Ni2AgCuAl2 (Amm2)

Ni2AgCuAl2 was built from Ni2AgCuIn2 (Amm2; itself made from NiIn by substitution) by replacing In by Al.

We optimised the atoms and lattice with plane-wave PBEsol in VASP, keeping the symmetry. For comparison we relaxed it with the machine-learned potential MACE-MPA-0.

Computing times, on virtual CPUs of a shared server
Method | k-points | One run
PBEsol (VASP) | 9×8×8 | 94 s on 2 CPUs
MACE-MPA-0 | n/a | under 1 s on 1 CPU
One run is the wall time to compute the 6-atom cell from scratch, at fixed geometry with those k-points, plus any analysis of its bands, orbitals and charges, which differs between methods.

A machine-learned potential finds that this structure, once disturbed, distorts and gains at least 8 meV per atom. The density of states is a broadened average over interpolated bands, and can be 20% or more from the value at the Fermi level itself. The properties listed below are for a state with no moment on Ni.

The crystal is orthorhombic (Amm2). Its primitive cell in fractional coordinates:
a, b, c = 4.015, 5.001, 5.001 Å; α, β, γ = 62.67°, 90°, 90°
Ni 0 0.4865 0.001
Ni 0 0.001 0.4865
Cu 0.5 0.7564 0.7564
Ag 0 0.5004 0.5004
Al 0.5 0.2695 0.2695
Al 0 0.9862 0.9862

Method | Formation energy (eV/atom) | Volume per atom (Å³) | Density of states at E_F (states/eV per atom)
PBEsol | −0.141 | 14.87 | 0.38
MACE-MPA-0 | −0.132 | 15.66 | n/a

It has no band gap in PBEsol.

At 0 K, MACE-MPA-0 finds it unstable, with imaginary vibration at the zone centre (down to 46i cm⁻¹).